Crystal record: Ba2EuWO6 (C2/m)

The starting structure is that of Ba2SrWO6 (C2/m), with Sr replaced by Eu.

Method
VASP relaxed the atoms and the lattice in PBE+U, with PBE PAW potentials (O, Ba_sv_GW, Eu, W_sv), a 520 eV cutoff, Gaussian smearing of 0.05 eV, U = 6.2 eV on W d, U = 6 eV on Eu f and 5×5×5 k-points along the computed cell's own vectors. The spins are collinear and spin–orbit coupling is left out, so no moment has an orbital part. An atom's moment is the part within a sphere round it, so the atoms' moments needn't add up to the cell's. In a test, a search of spin orders like the one below ended with antiparallel spins for three in four known antiferromagnets, and with parallel ones for seven in eight ferromagnets.

Computing times, on virtual CPUs of a shared server
Method | k-points | Work | Runs | Total CPU time
PBE+U (VASP) | 5×5×5 | 1 cell of 10 atoms, relaxed | 8 | 11 h
A total includes any relaxation, mostly from another method's geometry, and further runs for band edges, spin states, other properties or references, whose cells and meshes can differ.

The PBE+U formation energy is against the pure elements, each relaxed by the same method but with no U on W. It includes the fitted corrections of Wang et al. (2021) that the Materials Project uses: −0.687 eV for each O and −4.438 eV for each W. In a test on known compounds, such values lay typically 0.05 eV per atom from measured enthalpies, and over 0.18 in one case of ten. It doesn't show whether the crystal is stable against other compounds.

Results
Net spin moment of the 10-atom cell: PBE+U gives 7.00 μB
Formation energy: PBE+U gives −2.997 eV/atom
Volume: PBE+U gives 16.33 Å³ per atom

In PBE+U the state given has parallel spins, and a gap at the computed k-points. Its spins started with sizes of 7 μB on Eu and 0.6 μB on W. The crystal was first relaxed from a start with parallel spins, and two other patterns of signs were then tried at that geometry. The first state is the one given. The nearest other had antiparallel spins that cancel, and lay within 1 meV per atom of Eu of it, above or below. So small a difference leaves the true order open. The relaxation kept the symmetry of the atoms and their starting spins. Any distortions of under 0.02 Å were then averaged out.

Structure
The crystal is monoclinic, C2/m (No. 12), with a = 10.539 Å, b = 6.105 Å, c = 6.190 Å, β = 124.9°. These and the sites are of the conventional cell, and the computed one has 10 atoms.

Element | Site | Position | Spin moment in PBE+U (μB)
O | 8j | 0.4565, 0.2266, 0.1750 | −0.01
O | 4i | 0.2807, 0, 0.7029 | −0.01
Ba | 4i | 0.2476, 0, 0.2387 | 0.00
Eu | 2c | 0, 0, 1/2 | 6.69
W | 2b | 0, 1/2, 0 | 0.05